Relaxed structures: Mo2Ru3

In Mo2Ru3, every Mo atom was replaced by Nb or W. Each began in the structure of Mo2Ru3, and the atoms and the lattice relaxed within its symmetry.

Nb2Ru3 (R-3m), held on the lattice of Mo2Ru3, relaxed in PBE (VASP):
{"group": "R-3m", "cell": {"a": 2.746, "c": 33.659}, "sites": [["Nb", "6c", 0, 0, 0.4002], ["Ru", "3a", 0, 0, 0], ["Ru", "6c", 0, 0, 0.1982]]}
